Relaxed structures: Y2GaSi2

One point defect at a time was put into Y2GaSi2: Y-on-Ga antisite; Y vacancy. The perfect cell has 30 atoms. Its lattice was held, and the atoms relaxed.

Y2GaSi2 (P4/mbm), relaxed in PBEsol:
{"group": "P4/mbm", "cell": {"a": 6.862, "c": 4.213}, "sites": [["Ga", "2b", 0, 0, 0.5], ["Si", "4h", 0.1213, 0.3787, 0.5], ["Y", "4g", 0.1791, 0.6791, 0]]}

A neutral Y-on-Ga antisite in Y2GaSi2 (P4/mbm), 30-atom cell, relaxed in r2SCAN:
{"group": "P4/m", "cell": {"a": 6.962, "c": 12.723}, "sites": [["Ga", "1c", 0.5, 0.5, 0], ["Ga", "2g", 0, 0, 0.326], ["Ga", "2h", 0.5, 0.5, 0.3354], ["Si", "4j", 0.1209, 0.3812, 0], ["Si", "8l", 0.1187, 0.3797, 0.3353], ["Y", "1a", 0, 0, 0], ["Y", "4k", 0.1788, 0.6814, 0.5], ["Y", "8l", 0.1874, 0.6699, 0.1717]]}

A neutral Y-on-Ga antisite in Y2GaSi2 (P4/mbm), 30-atom cell, relaxed in PBEsol:
{"group": "P4/m", "cell": {"a": 6.862, "c": 12.638}, "sites": [["Ga", "1c", 0.5, 0.5, 0], ["Ga", "2g", 0, 0, 0.3265], ["Ga", "2h", 0.5, 0.5, 0.3349], ["Si", "4j", 0.1243, 0.3814, 0], ["Si", "8l", 0.1206, 0.3777, 0.3352], ["Y", "1a", 0, 0, 0], ["Y", "4k", 0.178, 0.6803, 0.5], ["Y", "8l", 0.1856, 0.6697, 0.1711]]}

A neutral Y vacancy in Y2GaSi2 (P4/mbm), 30-atom cell, relaxed in r2SCAN:
{"group": "Amm2", "cell": {"a": 12.723, "b": 9.846, "c": 9.846}, "sites": [["Ga", "4e", 0.5, 0.2494, 0.2504], ["Ga", "8f", 0.1607, 0.2496, 0.7493], ["Si", "2b", 0.5, 0, 0.1197], ["Si", "2b", 0.5, 0, 0.8804], ["Si", "4c", 0.1617, 0, 0.8761], ["Si", "4c", 0.1668, 0, 0.1182], ["Si", "4e", 0.5, 0.1197, 0.5009], ["Si", "8f", 0.1659, 0.1186, 0.5036], ["Y", "2a", 0, 0, 0.3269], ["Y", "4c", 0.3351, 0, 0.3211], ["Y", "4c", 0.3364, 0, 0.6795], ["Y", "4d", 0, 0.1792, 0.9966], ["Y", "8f", 0.333, 0.1793, 0.9993]]}

A neutral Y vacancy in Y2GaSi2 (P4/mbm), 30-atom cell, relaxed in PBEsol:
{"group": "Amm2", "cell": {"a": 12.638, "b": 9.704, "c": 9.704}, "sites": [["Ga", "4e", 0.5, 0.2492, 0.25], ["Ga", "8f", 0.1618, 0.2487, 0.2504], ["Si", "2b", 0.5, 0, 0.1218], ["Si", "2b", 0.5, 0, 0.8787], ["Si", "4c", 0.1605, 0, 0.8717], ["Si", "4c", 0.1665, 0, 0.1193], ["Si", "4e", 0.5, 0.1218, 0.5001], ["Si", "8f", 0.1653, 0.1204, 0.5045], ["Y", "2a", 0, 0, 0.3282], ["Y", "4c", 0.3347, 0, 0.3219], ["Y", "4c", 0.3368, 0, 0.6782], ["Y", "4d", 0, 0.1779, 0.997], ["Y", "8f", 0.3326, 0.178, 0.9991]]}
